Li2GaScO4 (C2/m)

This crystal was built from Li2GaAlO4 (C2/m; itself made from LiAlO2 by substitution) by replacing Al by Sc.

The geometry is from PBEsol (420 eV cutoff) under symmetry constraints. Values from the machine-learned potential PET-OMat-S follow a separate relaxation.

Computing times, on virtual CPUs of a shared Intel Xeon (Granite Rapids) server
Method | k-points | One run
PBEsol | 13×13×7 | 3.3 min on 1 CPU
PET-OMat-S | n/a | under 1 s on 1 CPU
One run is the wall time to compute the 8-atom cell from scratch, at fixed geometry with those k-points, plus any analysis of its bands, orbitals and charges, which differs between methods.

Property | PBEsol | PET-OMat-S
Band gap (eV) | 3.83 | n/a
Formation energy (eV/atom) | −2.513 | n/a
Volume per atom (Å³) | 9.45 | 9.83
Bulk modulus (GPa) | n/a | 106
Harmonic-mean electron mass (m_e) | 0.472 | n/a

In PBEsol the gap is nearly direct; the valence edge is mainly O p; the conduction edge is mainly Sc d, Ga s and O s.

At 0 K, PET-OMat-S finds no imaginary vibration in a supercell of 64 atoms.

{"space_group": "C2/m (No. 12)", "abc_angstrom": [9.857, 2.995, 5.192], "angles": [90, 99.32, 90], "sites": [["Li", "4i", 0.2579, 0, 0.2646], ["O", "4i", 0.1156, 0, 0.8607], ["O", "4i", 0.6134, 0, 0.3813], ["Sc", "2b", 0, 0.5, 0], ["Ga", "2c", 0, 0, 0.5]]}

Li has 6 O at 2.06 to 2.33 Å; Sc has 6 O at 2.08 to 2.11 Å; Ga has 6 O at 2.02 to 2.03 Å.